Relaxed structures: Sr2PtH6

One point defect at a time was put into Sr2PtH6: Sr vacancy; H interstitial. The perfect cell has 36 atoms. Its lattice was held, and the atoms relaxed.

Sr2PtH6 (Cmce), relaxed in r2SCAN (VASP):
{"group": "Cmce", "cell": {"a": 13.758, "b": 5.627, "c": 5.627}, "sites": [["H", "8d", 0.1201, 0, 0], ["H", "8e", 0.25, 0.2494, 0.25], ["H", "8f", 0, 0.2131, 0.7869], ["Pt", "4a", 0, 0, 0], ["Sr", "8d", 0.1457, 0, 0.5]]}

A neutral Sr vacancy in Sr2PtH6 (Cmce), 36-atom cell, relaxed in r2SCAN (VASP):
35
Lattice="6.8791 -2.8137 0 0 5.6273 5.6272 0 -5.6273 5.6272" pbc="T T T"
Pt 0.009 -0.091 0.213
H 3.469 -1.438 1.388
H 0.027 1.243 1.414
H 0.069 -1.394 1.569
H 5.247 -0.215 2.72
Pt 0.012 2.613 2.732
Sr 4.747 -2.838 2.822
Sr 2.252 0.071 2.811
H 1.707 -2.69 2.859
Pt 0.06 -2.603 2.894
H 0.035 -3.848 4.037
H 0.025 1.403 4.066
H 3.368 -4.233 4.185
H 3.475 -1.419 4.238
H 0.054 -1.243 4.207
H 3.429 1.297 4.378
H 6.855 1.572 4.602
H 5.236 -2.774 5.434
Pt 0.012 0.078 5.418
Sr 4.807 -5.667 5.549
H 1.65 0.054 5.513
Sr 2.13 2.808 5.568
H 1.646 -5.668 5.721
Sr 2.128 -2.811 5.683
Sr 4.804 -0.024 5.718
H 5.235 2.727 5.848
H 0.01 1.223 6.661
H 3.412 -4.335 6.856
H 3.21 -1.21 6.946
H 3.357 1.404 7.098
H 6.856 -4.592 7.204
H 1.657 -2.883 8.423
Sr 1.891 -0.017 8.456
H 5.293 0.184 8.497
H 3.255 -1.262 9.903

A neutral Sr vacancy in Sr2PtH6 (Cmce), 36-atom cell, relaxed in PBEsol (VASP) (doubtful: it relaxed to a cell whose proportions differ from the given one's by over 8%):
35
Lattice="6.8149 -2.7655 0 0 5.5311 5.5311 0 -5.5311 5.5311" pbc="T T T"
Pt 0.006 -0.043 0.108
H 3.436 -1.405 1.387
H 0.015 1.294 1.358
H 0.048 -1.396 1.469
H 5.17 -0.121 2.721
Pt 0.009 2.671 2.724
Sr 4.765 -2.781 2.77
Pt 0.046 -2.654 2.806
H 1.709 -2.737 2.781
Sr 2.15 0.051 2.767
H 0.015 -3.921 4.017
H 3.381 -4.151 4.112
H 3.441 -1.4 4.145
H 0.017 1.416 4.055
H 0.039 -1.297 4.168
H 3.343 1.249 4.306
H 6.79 1.512 4.375
H 5.156 -2.759 5.41
Pt 0.007 0.025 5.433
H 1.659 -5.552 5.537
Sr 4.784 -5.558 5.48
H 1.66 0.01 5.53
Sr 2.093 2.764 5.491
Sr 2.097 -2.763 5.574
Sr 4.789 -0.018 5.582
H 5.156 2.727 5.664
H 0.004 1.238 6.69
H 3.339 -4.283 6.753
H 3.229 -1.201 6.814
H 6.793 -4.361 7.028
H 3.379 1.386 6.962
H 1.667 -2.75 8.291
Sr 1.925 -0.009 8.305
H 5.207 0.108 8.327
H 3.252 -1.243 9.752

A neutral H interstitial in Sr2PtH6 (Cmce), 36-atom cell, spin-polarized, relaxed in r2SCAN (VASP):
37
Lattice="6.8791 -2.8137 0 0 5.6273 5.6272 0 -5.6273 5.6272" pbc="T T T"
H 0.05 1.117 1.235
H 3.535 -1.418 1.347
H 0.044 -1.347 1.456
H 1.717 -2.674 2.644
Pt 0.055 -2.647 2.633
Sr 4.884 -2.843 2.797
Sr 2.098 -0.02 2.791
H 5.282 -0.045 2.789
Pt 0.055 2.765 2.791
H 0.053 1.55 3.984
H 3.43 -4.269 4.198
H 3.471 -1.45 4.211
H 3.538 1.385 4.181
H 0.055 -1.239 4.342
H 0.051 4.243 4.519
Sr 4.945 -5.649 5.57
H 5.278 -2.861 5.576
Sr 2.027 -2.848 5.587
Sr 4.908 -0.062 5.608
Pt 0.053 -0.041 5.567
H 1.707 -0.046 5.576
Sr 2.09 2.763 5.592
H 1.707 -5.777 5.707
H 5.279 2.67 5.702
Pt 0.052 5.466 5.718
H 0.056 1.185 6.739
H 3.512 -4.241 6.979
H 3.468 -1.462 7.008
H 3.459 1.359 7.007
H 0.053 -1.657 7.225
H 5.272 0.121 8.295
H 1.708 -2.859 8.418
Sr 4.954 -2.839 8.388
Sr 2.038 -0.038 8.396
H 0.074 1.711 9.286
H 3.532 -1.434 9.798
H 0.059 0.921 10.106

A neutral H interstitial in Sr2PtH6 (Cmce), 36-atom cell, spin-polarized, relaxed in PBEsol (VASP) (doubtful: it relaxed to a cell whose proportions differ from the given one's by over 8%):
37
Lattice="6.8149 -2.7655 0 0 5.5311 5.5311 0 -5.5311 5.5311" pbc="T T T"
H 3.491 -1.391 1.328
H 0.046 1.177 1.278
H 0.047 -1.265 1.493
H 1.731 -2.646 2.613
Sr 2.08 -0.012 2.748
H 5.203 -0.041 2.743
Pt 0.052 2.716 2.745
Sr 4.832 -2.792 2.756
H 0.052 1.471 3.972
H 3.406 -4.199 4.128
H 3.433 -1.423 4.143
H 3.509 1.368 4.112
H 0.057 -1.268 4.209
H 0.049 4.138 4.388
Sr 4.902 -5.556 5.476
Sr 2.004 -2.804 5.492
H 5.203 -2.809 5.479
Sr 4.862 -0.059 5.51
Pt 0.055 -0.035 5.464
H 1.72 -0.044 5.479
Sr 2.072 2.719 5.494
H 1.717 -5.66 5.616
H 5.198 2.637 5.617
Pt 0.049 5.383 5.641
H 0.059 1.232 6.643
H 3.484 -4.168 6.858
H 3.434 -1.443 6.886
H 3.434 1.333 6.89
H 0.052 -1.582 7.049
Pt 0.058 2.915 8.121
Sr 4.914 -2.791 8.245
H 5.199 0.101 8.16
H 1.717 -2.808 8.274
Sr 2.017 -0.043 8.254
H 0.074 1.565 9.031
H 3.494 -1.41 9.629
H 0.05 0.899 9.917
